Crystal record: Ti2Cu3Al (Cmmm)

The starting structure is that of TiCu (Pm-3m), with 1/3 of the Ti replaced by Al in one ordered arrangement.

How was it computed?
The DFT code relaxed the cell in PBEsol, with the DFT code's soft PAW datasets, plane waves to 420 eV, Gaussian smearing of 0.1 eV. A copy was also relaxed with the hybrid HSE06 and r2SCAN.

Computing times, on virtual CPUs of a shared AMD EPYC server
Method | k-points | One run
PBEsol | 10×10×13 | 1.8 min on 1 CPU
r2SCAN | 10×10×13 | 1.8 min on 1 CPU
HSE06 | 8×8×11 | 59 s on 12 CPUs
HSE12s | 8×8×11 | 56 s on 12 CPUs
PBEsol+DMFT (w2dynamics) | 12×10×10 | not given
One run is the wall time to compute the 6-atom cell from scratch, at fixed geometry with those k-points, plus any analysis of its bands, orbitals and charges, which differs between methods. DMFT's k-points and times are for primitive cells, which can have fewer atoms, and one run covers its bands and all the iterations of its loop.

HSE06 tends to make a metal's bands too wide and its moments too large, so a GGA is often nearer to measurement. The density of states is a broadened average over interpolated bands, and can be 20% or more from the value at the Fermi level itself. Bulk Ti2Cu3Al was computed with parallel spins. At its relaxed geometry under PBEsol, one antiparallel start ends within 15 meV per magnetic atom, so the true order is left open.

What does the calculation predict?
Property | PBEsol | HSE06 | r2SCAN
Formation energy (eV/atom) | −0.155 | n/a | −0.181
Spin moment per atom (μB) | 0.21 | 0.35 | 0.30
Volume per atom (Å³) | 13.61 | n/a | 13.85
Bulk modulus (GPa) | 142 | n/a | n/a
Density of states at E_F (states/eV per atom) | 0.79 | 0.40 | 0.56

It has no band gap in PBEsol, and the states at the Fermi level are mainly Ti d. It has none in HSE06 or HSE12s either. The machine-learned potential SevenNet-l3i5 has no result, as it relaxes the parent to another structure. The force field EAM has no result, as it relaxes the crystal to another structure. Dynamical mean-field theory (PBEsol+DMFT in w2dynamics; U = 3.7 eV and J = 0.57 eV on Ti d) describes the paramagnet at 600 K. Such results depend on U and J. The paramagnet is a Fermi liquid. It has a mass enhancement of 1.4 and no large unscreened d moment.

What is known of its stability?
At 0 K, PBEsol finds no imaginary vibration at the zone centre, though r2SCAN finds it unstable against strain.

Where are the atoms?
The crystal is orthorhombic (Cmmm). Its primitive cell in POSCAR format:
Ti2Cu3Al
1.0
2.0579 -6.3205 0
2.0579 6.3205 0
0 0 3.1393
Al Ti Cu
1 2 3
Direct
0 0 0
0.6714 0.3286 0
0.3286 0.6714 0
0.5 0.5 0.5
0.8462 0.1538 0.5
0.1538 0.8462 0.5